Relaxed structures: MoSi

In MoSi, every Si atom was replaced by Al, Ge or As. Each began in the structure of MoSi, and the atoms and the lattice relaxed within its symmetry.

MoSi (Cmcm), relaxed in r2SCAN (our DFT code):
{"group": "Cmcm", "cell": {"a": 3.068, "b": 8.894, "c": 4.114}, "sites": [["Mo", "4c", 0, 0.1388, 0.75], ["Si", "4c", 0, 0.4146, 0.75]]}

MoSi (Cmcm), relaxed in PBEsol (our DFT code):
{"group": "Cmcm", "cell": {"a": 3.045, "b": 8.876, "c": 4.111}, "sites": [["Mo", "4c", 0, 0.1391, 0.75], ["Si", "4c", 0, 0.4139, 0.75]]}

MoSi (Cmcm), relaxed in AM05 (VASP):
{"group": "Cmcm", "cell": {"a": 3.035, "b": 8.875, "c": 4.104}, "sites": [["Mo", "4c", 0, 0.1394, 0.75], ["Si", "4c", 0, 0.4142, 0.75]]}

MoSi (Cmcm), relaxed in revTPSS (VASP):
{"group": "Cmcm", "cell": {"a": 3.042, "b": 8.908, "c": 4.114}, "sites": [["Mo", "4c", 0, 0.1397, 0.75], ["Si", "4c", 0, 0.4146, 0.75]]}

MoSi (Cmcm), relaxed in mBEEF (VASP):
{"group": "Cmcm", "cell": {"a": 3.021, "b": 8.88, "c": 4.114}, "sites": [["Mo", "4c", 0, 0.1383, 0.75], ["Si", "4c", 0, 0.4134, 0.75]]}

MoAl (Cmcm), unstable to distortion according to a learned potential, relaxed in r2SCAN (our DFT code):
{"group": "Cmcm", "cell": {"a": 2.735, "b": 10.056, "c": 4.395}, "sites": [["Al", "4c", 0, 0.4307, 0.75], ["Mo", "4c", 0, 0.172, 0.75]]}

MoAl (Cmcm), unstable to distortion according to a learned potential, relaxed in PBEsol (our DFT code):
{"group": "Cmcm", "cell": {"a": 2.724, "b": 10.041, "c": 4.367}, "sites": [["Al", "4c", 0, 0.4306, 0.75], ["Mo", "4c", 0, 0.1724, 0.75]]}

MoAl (Cmcm), unstable to distortion according to a learned potential, relaxed in AM05 (VASP):
{"group": "Cmcm", "cell": {"a": 2.721, "b": 10.046, "c": 4.362}, "sites": [["Al", "4c", 0, 0.4307, 0.75], ["Mo", "4c", 0, 0.1726, 0.75]]}

MoAl (Cmcm), unstable to distortion according to a learned potential, relaxed in revTPSS (VASP):
{"group": "Cmcm", "cell": {"a": 2.734, "b": 10.063, "c": 4.372}, "sites": [["Al", "4c", 0, 0.4307, 0.75], ["Mo", "4c", 0, 0.1723, 0.75]]}

MoAl (Cmcm), unstable to distortion according to a learned potential, relaxed in mBEEF (VASP):
{"group": "Cmcm", "cell": {"a": 2.719, "b": 10.018, "c": 4.377}, "sites": [["Al", "4c", 0, 0.4306, 0.75], ["Mo", "4c", 0, 0.1724, 0.75]]}

MoGe (Cmcm), relaxed in r2SCAN (our DFT code):
{"group": "Cmcm", "cell": {"a": 3.146, "b": 9.103, "c": 4.305}, "sites": [["Ge", "4c", 0, 0.4045, 0.75], ["Mo", "4c", 0, 0.1299, 0.75]]}

MoGe (Cmcm), relaxed in PBEsol (our DFT code):
{"group": "Cmcm", "cell": {"a": 3.115, "b": 9.083, "c": 4.285}, "sites": [["Ge", "4c", 0, 0.4046, 0.75], ["Mo", "4c", 0, 0.1311, 0.75]]}

MoGe (Cmcm), relaxed in AM05 (VASP):
{"group": "Cmcm", "cell": {"a": 3.102, "b": 9.078, "c": 4.281}, "sites": [["Ge", "4c", 0, 0.4053, 0.75], ["Mo", "4c", 0, 0.1322, 0.75]]}

MoGe (Cmcm), relaxed in revTPSS (VASP):
{"group": "Cmcm", "cell": {"a": 3.082, "b": 9.088, "c": 4.273}, "sites": [["Ge", "4c", 0, 0.407, 0.75], ["Mo", "4c", 0, 0.1346, 0.75]]}

MoGe (Cmcm), relaxed in mBEEF (VASP):
{"group": "Cmcm", "cell": {"a": 3.107, "b": 9.065, "c": 4.25}, "sites": [["Ge", "4c", 0, 0.4056, 0.75], ["Mo", "4c", 0, 0.1321, 0.75]]}

MoAs (Cmcm), unstable to distortion according to a learned potential, relaxed in r2SCAN (our DFT code):
{"group": "Cmcm", "cell": {"a": 3.275, "b": 9.203, "c": 4.407}, "sites": [["As", "4c", 0, 0.3696, 0.75], ["Mo", "4c", 0, 0.082, 0.75]]}

MoAs (Cmcm), unstable to distortion according to a learned potential, relaxed in PBEsol (our DFT code):
{"group": "Cmcm", "cell": {"a": 3.218, "b": 9.163, "c": 4.375}, "sites": [["As", "4c", 0, 0.3686, 0.75], ["Mo", "4c", 0, 0.0837, 0.75]]}

MoAs (Cmcm), unstable to distortion according to a learned potential, relaxed in AM05 (VASP):
{"group": "Cmcm", "cell": {"a": 3.207, "b": 9.156, "c": 4.369}, "sites": [["As", "4c", 0, 0.3694, 0.75], ["Mo", "4c", 0, 0.0845, 0.75]]}

MoAs (Cmcm), unstable to distortion according to a learned potential, relaxed in revTPSS (VASP):
{"group": "Cmcm", "cell": {"a": 3.204, "b": 9.234, "c": 4.387}, "sites": [["As", "4c", 0, 0.3685, 0.75], ["Mo", "4c", 0, 0.084, 0.75]]}

MoAs (Cmcm), unstable to distortion according to a learned potential, relaxed in mBEEF (VASP):
{"group": "Cmcm", "cell": {"a": 3.225, "b": 9.125, "c": 4.385}, "sites": [["As", "4c", 0, 0.3697, 0.75], ["Mo", "4c", 0, 0.082, 0.75]]}

MoGe (Cmcm), held on the lattice of MoSi, relaxed in r2SCAN (our DFT code):
{"group": "Cmcm", "cell": {"a": 3.068, "b": 8.894, "c": 4.115}, "sites": [["Ge", "4c", 0, 0.4066, 0.75], ["Mo", "4c", 0, 0.1339, 0.75]]}

MoGe (Cmcm), held on the lattice of MoSi, relaxed in PBEsol (our DFT code):
{"group": "Cmcm", "cell": {"a": 3.045, "b": 8.876, "c": 4.111}, "sites": [["Ge", "4c", 0, 0.4065, 0.75], ["Mo", "4c", 0, 0.1345, 0.75]]}

MoGe (Cmcm), held on the lattice of MoSi, relaxed in AM05 (VASP):
{"group": "Cmcm", "cell": {"a": 3.035, "b": 8.874, "c": 4.104}, "sites": [["Ge", "4c", 0, 0.407, 0.75], ["Mo", "4c", 0, 0.1352, 0.75]]}

MoGe (Cmcm), held on the lattice of MoSi, relaxed in revTPSS (VASP):
{"group": "Cmcm", "cell": {"a": 3.042, "b": 8.908, "c": 4.114}, "sites": [["Ge", "4c", 0, 0.4084, 0.75], ["Mo", "4c", 0, 0.1366, 0.75]]}

MoGe (Cmcm), held on the lattice of MoSi, relaxed in mBEEF (VASP):
{"group": "Cmcm", "cell": {"a": 3.021, "b": 8.88, "c": 4.114}, "sites": [["Ge", "4c", 0, 0.4061, 0.75], ["Mo", "4c", 0, 0.1346, 0.75]]}
